Computed properties of Ni5Cu3In4 (P3m1)

The starting structure is that of Ni2In (P6_3/mmc), with 3/8 of the Ni replaced by Cu in one ordered arrangement.

Method
Structure relaxed by PBEsol in the program VASP. Relaxed separately: the machine-learned potential SevenNet-0.

Computing times, on virtual CPUs of a shared server
Method | k-points | One run
PBEsol (VASP) | 8×8×3 | 3 min on 2 CPUs
r2SCAN (VASP) | 8×8×3 | 4.9 min on 6 CPUs
SevenNet-0 | n/a | under 1 s on 1 CPU
One run is the wall time to compute the 12-atom cell from scratch, at fixed geometry with those k-points, plus any analysis of its bands, orbitals and charges, which differs between methods.

A machine-learned potential finds that this structure, once disturbed, distorts and gains at least 8 meV per atom. The density of states is a broadened average over interpolated bands, and can be 20% or more from the value at the Fermi level itself. The properties listed below are for a state with no moment on Ni. The k-mesh alone can make changes of about 3% in the density of states, so its trend here is hardly resolved.

Structure
The crystal is trigonal (P3m1). Its primitive cell in POSCAR format:
Ni5Cu3In4
1.0
0 3.672 2.1201
0 -3.672 2.1201
10.5689 0 0
Ni Cu In
5 3 4
Direct
0.3333 0.6667 0.251
0.3333 0.6667 0.0048
0.6667 0.3333 0.1623
0.3333 0.6667 0.5015
0.6667 0.3333 0.6639
0 0 0.3336
0.3333 0.6667 0.7502
0 0 0.832
0 0 0.0959
0.6667 0.3333 0.4044
0 0 0.5917
0.6667 0.3333 0.9087

Properties
Method | Formation energy (eV/atom) | Volume per atom (Å³) | Density of states within 0.4 eV of E_F (states/eV per atom)
PBEsol | −0.047 | 13.71 | 0.54
SevenNet-0 | −0.034 | 14.25 | n/a

It has no band gap in PBEsol, and the states at the Fermi level are mainly Ni d.

Stability
At 0 K, SevenNet-0 finds it unstable, with imaginary vibration in a supercell of 48 atoms (down to 45i cm⁻¹).